Crystal record: Zn2NCl (P-4m2)

Zn2NCl was modelled from Mn2NCl (C2; itself made from CuO by substitution) by replacing Mn by Zn.

PBEsol: plane-wave DFT (VASP), gave the structure
MACE-MPA-0: machine-learned potential, relaxed for itself
SCAN: meta-GGA DFT (VASP), at the PBEsol geometry

Computing times, on virtual CPUs of a shared server
Method | k-points | One run
PBEsol (VASP) | 11×11×6 | 61 s on 1 CPU
SCAN (VASP) | 11×11×6 | 8.2 min on 1 CPU
MACE-MPA-0 | n/a | under 1 s on 1 CPU
One run is the wall time to compute the 4-atom cell from scratch, at fixed geometry with those k-points, plus any analysis of its bands, orbitals and charges, which differs between methods.

A machine-learned potential finds that this structure, once disturbed, distorts and gains at least 261 meV per atom.

The crystal is tetragonal (P-4m2). Its primitive cell in POSCAR format:
Zn2NCl
1.0
2.3534 -2.3539 0.0506
2.3534 2.3539 0.0506
-0.1317 0 6.1246
N Cl Zn
1 1 2
Direct
0.5 0.5 0
0.5 0.5 0.5
0.5 0 0.1615
0 0.5 0.8385

Zn has 2 Cl at 2.66 and 2 N at 1.94 Å.

At 0 K, MACE-MPA-0 finds it unstable, with imaginary vibration at the zone centre (down to 102i cm⁻¹).

Property | PBEsol | MACE-MPA-0 | SCAN
Band gap (eV) | 0.23 | n/a | 0.51
Formation energy (eV/atom) | −0.154 | −0.215 | n/a
Volume per atom (Å³) | 16.97 | 17.95 | n/a

A sample of this composition has been made, with a cell that fits Pna21 (quoted by Li et al., 2016).